Relaxed structures: RuTe2

In RuTe2, every Ru atom was replaced by Mn or Rh. Each began in the structure of RuTe2, and the atoms and the lattice relaxed within its symmetry.

RuTe2 (Pa-3), relaxed in PBE (VASP):
{"group": "Pa-3", "cell": {"a": 6.461}, "sites": [["Ru", "4a", 0, 0, 0], ["Te", "8c", 0.1276, 0.6276, 0.8724]]}

MnTe2 (Pa-3), spin-polarized, relaxed in PBE (VASP):
{"group": "Pa-3", "cell": {"a": 6.681}, "sites": [["Mn", "4a", 0, 0, 0], ["Te", "8c", 0.1353, 0.6353, 0.8647]]}

RhTe2 (Pa-3), relaxed in PBE (VASP):
{"group": "Pa-3", "cell": {"a": 6.528}, "sites": [["Rh", "4a", 0, 0, 0], ["Te", "8c", 0.1313, 0.6313, 0.8687]]}

RhTe2 (Pa-3), relaxed in PBEsol (ABINIT):
{"group": "Pa-3", "cell": {"a": 6.456}, "sites": [["Rh", "4a", 0, 0, 0], ["Te", "8c", 0.1323, 0.6323, 0.8677]]}

MnTe2 (Pa-3), held on the lattice of RuTe2, spin-polarized, relaxed in PBE (VASP):
{"group": "Pa-3", "cell": {"a": 6.461}, "sites": [["Mn", "4a", 0, 0, 0], ["Te", "8c", 0.1366, 0.6366, 0.8634]]}
